Relaxed structures: BeZrIrAl

The Al and Zr atoms of BeZrIrAl were arranged in different patterns on the sites that they share. All patterns used one cell of 16 atoms with 8 of these sites, and the atoms and the lattice relaxed.

BeZrIrAl (F-43m), relaxed in LAK (VASP):
{"group": "F-43m", "cell": {"a": 6.243}, "sites": [["Al", "4d", 0.25, 0.25, 0.75], ["Be", "4a", 0, 0, 0], ["Ir", "4b", 0, 0, 0.5], ["Zr", "4c", 0.25, 0.25, 0.25]]}

BeZrIrAl (P42/mmc), relaxed in r2SCAN (VASP):
{"group": "P4_2/mmc", "cell": {"a": 4.256, "c": 6.703}, "sites": [["Al", "2f", 0.5, 0.5, 0.25], ["Be", "2c", 0, 0.5, 0], ["Ir", "2d", 0, 0.5, 0.5], ["Zr", "2e", 0, 0, 0.25]]}

BeZrIrAl (P42/mmc), relaxed in PBEsol (VASP):
{"group": "P4_2/mmc", "cell": {"a": 4.228, "c": 6.693}, "sites": [["Al", "2f", 0.5, 0.5, 0.25], ["Be", "2c", 0, 0.5, 0], ["Ir", "2d", 0, 0.5, 0.5], ["Zr", "2e", 0, 0, 0.25]]}

BeZrIrAl (P-42m), unstable to distortion according to a learned potential, relaxed in PBEsol (VASP):
{"group": "P-42m", "cell": {"a": 6.315, "c": 5.996}, "sites": [["Al", "1a", 0, 0, 0], ["Al", "1b", 0.5, 0.5, 0.5], ["Al", "2e", 0, 0.5, 0], ["Be", "4n", 0.2361, 0.2361, 0.792], ["Ir", "4n", 0.243, 0.243, 0.2413], ["Zr", "1c", 0, 0, 0.5], ["Zr", "1d", 0.5, 0.5, 0], ["Zr", "2f", 0, 0.5, 0.5]]}

BeZrIrAl (P-43m), unstable to distortion according to a learned potential, relaxed in PBEsol (VASP):
{"group": "P-43m", "cell": {"a": 6.193}, "sites": [["Al", "1b", 0.5, 0.5, 0.5], ["Al", "3c", 0, 0.5, 0.5], ["Be", "4e", 0.2794, 0.2794, 0.2794], ["Ir", "4e", 0.2604, 0.2604, 0.7396], ["Zr", "1a", 0, 0, 0], ["Zr", "3d", 0, 0, 0.5]]}

BeZrIrAl (P-43m), unstable to distortion according to a learned potential, relaxed in LAK (VASP):
{"group": "P-43m", "cell": {"a": 6.261}, "sites": [["Al", "1b", 0.5, 0.5, 0.5], ["Al", "3c", 0, 0.5, 0.5], ["Be", "4e", 0.2826, 0.2826, 0.2826], ["Ir", "4e", 0.26, 0.26, 0.74], ["Zr", "1a", 0, 0, 0], ["Zr", "3d", 0, 0, 0.5]]}
